Relaxed structures: TiVN2

Biaxial strain was applied to TiVN2 in the (010) plane. Positive strain is tensile. Indices refer to the conventional cell of the ordered crystal (Pmm2). On the hexagonal axes of the simpler crystal in which V and Ti aren't told apart, (010) is of the type {11-20}. The atoms and the rest of the lattice relaxed, so that the only stress is the imposed one.

TiVN2 (Pmm2), relaxed in LDA (VASP):
{"group": "Pmm2", "cell": {"a": 2.628, "b": 2.772, "c": 4.802}, "sites": [["N", "1a", 0, 0, 0.6587], ["N", "1b", 0, 0.5, 0.1735], ["Ti", "1d", 0.5, 0.5, 0.8309], ["V", "1c", 0.5, 0, 0.3369]]}

TiVN2 (Pmm2), relaxed in LAK (VASP):
{"group": "Pmm2", "cell": {"a": 2.69, "b": 2.845, "c": 4.921}, "sites": [["N", "1a", 0, 0, 0.6611], ["N", "1b", 0, 0.5, 0.1717], ["Ti", "1d", 0.5, 0.5, 0.8301], ["V", "1c", 0.5, 0, 0.3371]]}

TiVN2 (Pmm2), -1% biaxial strain in the (010) plane, relaxed in r2SCAN (VASP):
{"group": "Pmm2", "cell": {"a": 2.636, "b": 2.832, "c": 4.828}, "sites": [["N", "1a", 0, 0, 0.6606], ["N", "1b", 0, 0.5, 0.1732], ["Ti", "1d", 0.5, 0.5, 0.8295], ["V", "1c", 0.5, 0, 0.3367]]}

TiVN2 (Pmm2), -1% biaxial strain in the (010) plane, relaxed in PBEsol (GPAW):
{"group": "Pmm2", "cell": {"a": 2.627, "b": 2.814, "c": 4.797}, "sites": [["N", "1a", 0, 0, 0.6602], ["N", "1b", 0, 0.5, 0.1734], ["Ti", "1d", 0.5, 0.5, 0.8303], ["V", "1c", 0.5, 0, 0.3361]]}

TiVN2 (Pmm2), -1% biaxial strain in the (010) plane, relaxed in LDA (VASP):
{"group": "Pmm2", "cell": {"a": 2.602, "b": 2.788, "c": 4.754}, "sites": [["N", "1a", 0, 0, 0.6592], ["N", "1b", 0, 0.5, 0.1743], ["Ti", "1d", 0.5, 0.5, 0.8304], ["V", "1c", 0.5, 0, 0.3361]]}

TiVN2 (Pmm2), -1% biaxial strain in the (010) plane, relaxed in LAK (VASP):
{"group": "Pmm2", "cell": {"a": 2.664, "b": 2.86, "c": 4.871}, "sites": [["N", "1a", 0, 0, 0.6614], ["N", "1b", 0, 0.5, 0.1726], ["Ti", "1d", 0.5, 0.5, 0.8292], ["V", "1c", 0.5, 0, 0.3367]]}

TiVN2 (Pmm2), +1% biaxial strain in the (010) plane, relaxed in r2SCAN (VASP):
{"group": "Pmm2", "cell": {"a": 2.689, "b": 2.801, "c": 4.926}, "sites": [["N", "1a", 0, 0, 0.6599], ["N", "1b", 0, 0.5, 0.1715], ["Ti", "1d", 0.5, 0.5, 0.8303], ["V", "1c", 0.5, 0, 0.3383]]}

TiVN2 (Pmm2), +1% biaxial strain in the (010) plane, relaxed in PBEsol (GPAW):
{"group": "Pmm2", "cell": {"a": 2.68, "b": 2.782, "c": 4.894}, "sites": [["N", "1a", 0, 0, 0.6594], ["N", "1b", 0, 0.5, 0.1718], ["Ti", "1d", 0.5, 0.5, 0.8312], ["V", "1c", 0.5, 0, 0.3377]]}

TiVN2 (Pmm2), +1% biaxial strain in the (010) plane, relaxed in LDA (VASP):
{"group": "Pmm2", "cell": {"a": 2.655, "b": 2.756, "c": 4.85}, "sites": [["N", "1a", 0, 0, 0.6583], ["N", "1b", 0, 0.5, 0.1728], ["Ti", "1d", 0.5, 0.5, 0.8313], ["V", "1c", 0.5, 0, 0.3377]]}

TiVN2 (Pmm2), +1% biaxial strain in the (010) plane, relaxed in LAK (VASP):
{"group": "Pmm2", "cell": {"a": 2.717, "b": 2.831, "c": 4.969}, "sites": [["N", "1a", 0, 0, 0.6606], ["N", "1b", 0, 0.5, 0.1707], ["Ti", "1d", 0.5, 0.5, 0.8303], ["V", "1c", 0.5, 0, 0.3384]]}

TiVN2 (Pmm2), +2% biaxial strain in the (010) plane, relaxed in r2SCAN (VASP):
{"group": "Pmm2", "cell": {"a": 2.716, "b": 2.788, "c": 4.974}, "sites": [["N", "1a", 0, 0, 0.6598], ["N", "1b", 0, 0.5, 0.1709], ["Ti", "1d", 0.5, 0.5, 0.8304], ["V", "1c", 0.5, 0, 0.3388]]}

TiVN2 (Pmm2), +2% biaxial strain in the (010) plane, relaxed in PBEsol (GPAW):
{"group": "Pmm2", "cell": {"a": 2.707, "b": 2.768, "c": 4.942}, "sites": [["N", "1a", 0, 0, 0.6591], ["N", "1b", 0, 0.5, 0.1713], ["Ti", "1d", 0.5, 0.5, 0.8314], ["V", "1c", 0.5, 0, 0.3382]]}

TiVN2 (Pmm2), +2% biaxial strain in the (010) plane, relaxed in LDA (VASP):
{"group": "Pmm2", "cell": {"a": 2.681, "b": 2.742, "c": 4.898}, "sites": [["N", "1a", 0, 0, 0.6579], ["N", "1b", 0, 0.5, 0.1722], ["Ti", "1d", 0.5, 0.5, 0.8315], ["V", "1c", 0.5, 0, 0.3384]]}

TiVN2 (Pmm2), +2% biaxial strain in the (010) plane, relaxed in LAK (VASP):
{"group": "Pmm2", "cell": {"a": 2.744, "b": 2.817, "c": 5.019}, "sites": [["N", "1a", 0, 0, 0.6606], ["N", "1b", 0, 0.5, 0.1702], ["Ti", "1d", 0.5, 0.5, 0.8301], ["V", "1c", 0.5, 0, 0.339]]}

TiVN2 (Pmm2), +2% biaxial strain in the (010) plane, other dimensions held, relaxed in r2SCAN (VASP):
{"group": "Pmm2", "cell": {"a": 2.716, "b": 2.817, "c": 4.974}, "sites": [["N", "1a", 0, 0, 0.6601], ["N", "1b", 0, 0.5, 0.1713], ["Ti", "1d", 0.5, 0.5, 0.83], ["V", "1c", 0.5, 0, 0.3386]]}

TiVN2 (Pmm2), +2% biaxial strain in the (010) plane, other dimensions held, relaxed in PBEsol (GPAW):
{"group": "Pmm2", "cell": {"a": 2.707, "b": 2.797, "c": 4.942}, "sites": [["N", "1a", 0, 0, 0.6594], ["N", "1b", 0, 0.5, 0.1716], ["Ti", "1d", 0.5, 0.5, 0.831], ["V", "1c", 0.5, 0, 0.338]]}

TiVN2 (Pmm2), +2% biaxial strain in the (010) plane, other dimensions held, relaxed in LDA (VASP):
{"group": "Pmm2", "cell": {"a": 2.681, "b": 2.772, "c": 4.898}, "sites": [["N", "1a", 0, 0, 0.6582], ["N", "1b", 0, 0.5, 0.1727], ["Ti", "1d", 0.5, 0.5, 0.831], ["V", "1c", 0.5, 0, 0.3381]]}

TiVN2 (Pmm2), +2% biaxial strain in the (010) plane, other dimensions held, relaxed in LAK (VASP):
{"group": "Pmm2", "cell": {"a": 2.744, "b": 2.845, "c": 5.019}, "sites": [["N", "1a", 0, 0, 0.6608], ["N", "1b", 0, 0.5, 0.1704], ["Ti", "1d", 0.5, 0.5, 0.8299], ["V", "1c", 0.5, 0, 0.3388]]}
